Relaxed structures: Co3Pd

Biaxial strain was applied to Co3Pd in the (001) plane. Positive strain is tensile. Indices refer to the conventional cell of the ordered crystal (C2/m). On the cubic axes of the simpler crystal in which Co and Pd aren't told apart, (001) is of the type {111}. The atoms and the rest of the lattice relaxed, so that the only stress is the imposed one.

Co3Pd (C2/m), spin-polarized, relaxed in PBEsol (VASP):
{"group": "C2/m", "cell": {"a": 8.797, "b": 5.103, "c": 4.369, "beta": 109.19}, "sites": [["Co", "4i", 0.1203, 0.5, 0.2457], ["Co", "8j", 0.1222, 0.2652, 0.7537], ["Pd", "4i", 0.1283, 0, 0.2648]]}

Co3Pd (C2/m), -1.5% biaxial strain in the (001) plane, spin-polarized, relaxed in PBEsol (VASP):
{"group": "C2/m", "cell": {"a": 8.661, "b": 5.024, "c": 4.399, "beta": 108.78}, "sites": [["Co", "4i", 0.1213, 0.5, 0.2447], ["Co", "8j", 0.1233, 0.263, 0.7554], ["Pd", "4i", 0.1279, 0, 0.2659]]}

Co3Pd (C2/m), -0.75% biaxial strain in the (001) plane, spin-polarized, relaxed in PBEsol (VASP):
{"group": "C2/m", "cell": {"a": 8.727, "b": 5.063, "c": 4.383, "beta": 108.98}, "sites": [["Co", "4i", 0.1209, 0.5, 0.2451], ["Co", "8j", 0.1227, 0.2641, 0.7544], ["Pd", "4i", 0.1281, 0, 0.2652]]}

Co3Pd (C2/m), +0.75% biaxial strain in the (001) plane, spin-polarized, relaxed in PBEsol (VASP):
{"group": "C2/m", "cell": {"a": 8.859, "b": 5.139, "c": 4.352, "beta": 109.4}, "sites": [["Co", "4i", 0.1196, 0.5, 0.2464], ["Co", "8j", 0.1218, 0.2663, 0.7533], ["Pd", "4i", 0.1285, 0, 0.2646]]}

Co3Pd (C2/m), +1.5% biaxial strain in the (001) plane, spin-polarized, relaxed in PBEsol (VASP):
{"group": "C2/m", "cell": {"a": 8.925, "b": 5.177, "c": 4.338, "beta": 109.61}, "sites": [["Co", "4i", 0.1187, 0.5, 0.2472], ["Co", "8j", 0.1215, 0.2675, 0.7532], ["Pd", "4i", 0.1287, 0, 0.2647]]}

Co3Pd (C2/m), +1.5% biaxial strain in the (001) plane, other dimensions held, spin-polarized, relaxed in PBEsol (VASP):
{"group": "C2/m", "cell": {"a": 8.925, "b": 5.177, "c": 4.375, "beta": 109.45}, "sites": [["Co", "4i", 0.1191, 0.5, 0.247], ["Co", "8j", 0.1214, 0.2673, 0.7531], ["Pd", "4i", 0.1286, 0, 0.2647]]}
